Computed properties of RbSnGaF6 (P1)

This crystal was built from CsSnAlF6 (P1) by replacing Cs by Rb, then replacing Al by Ga.

PBEsol: plane-wave DFT, gave the structure
HSE06: hybrid DFT, at the PBEsol geometry
RS-DDH: dielectric-dependent hybrid DFT, at the PBEsol geometry

Computing times, on virtual CPUs of a shared AMD EPYC server
Method | k-points | One run
PBEsol | 5×5×5 | 75 s on 1 CPU
r2SCAN | 5×5×5 | 41 s on 1 CPU
HSE06 | 3×3×3 | 44 s on 1 CPU
RS-DDH | 3×3×3 | 58 s on 1 CPU
One run is the wall time to compute the 9-atom cell from scratch, at fixed geometry with those k-points, plus any analysis of its bands, orbitals and charges, which differs between methods. One run of RS-DDH leaves out the run for its permittivity.

RS-DDH is a range-separated dielectric-dependent hybrid on PBE, with a quarter of exact exchange within the Thomas-Fermi range and a share 1/ε∞ beyond it. By the cell's electronic permittivity in r2SCAN, 1/ε∞ is 41.5%.

The crystal is triclinic (P1). Its primitive cell in POSCAR format:
RbSnGaF6
1.0
5.6315 0.011 -0.02
2.6935 4.9793 -0.0416
-0.018 -0.0181 5.325
F Ga Sn Rb
6 1 1 1
Direct
0.0001 0.5157 0.7805
0.134 0.2665 0.3513
0.2095 0.7052 0.4334
0.4696 0.0301 0.7537
0.5163 0.4969 0.8017
0.6451 0.2439 0.3901
0.3229 0.3602 0.5816
0.6604 0.644 0.4827
0.9996 0.0026 0.9775

Ga has 6 F at 1.85 to 1.98 Å; Sn has 6 F at 2.22 to 2.59 Å.

Band gap (eV): PBEsol gives 4.34, HSE06 gives 5.65, RS-DDH gives 7.57
Formation energy (eV/atom): PBEsol gives −2.588
Volume per atom (Å³): PBEsol gives 16.57
Mean static permittivity: PBEsol gives 16.4
Bulk modulus (GPa): PBEsol gives 18
Harmonic-mean electron mass (m_e): PBEsol gives 0.980
Mean electronic permittivity: PBEsol gives 2.53
Shear modulus (GPa): PBEsol gives 11
Debye temperature from elasticity (K): PBEsol gives 210
Highest TO phonon at Γ (cm⁻¹): PBEsol gives 530

In PBEsol the gap is indirect; the valence edge is mainly Sn s and F p.

At 0 K, PBEsol finds no imaginary vibration at the zone centre. r2SCAN in a DFT program and the machine-learned potential PET-MAD-S 1.6 relax the crystal into a higher symmetry, or very nearly so.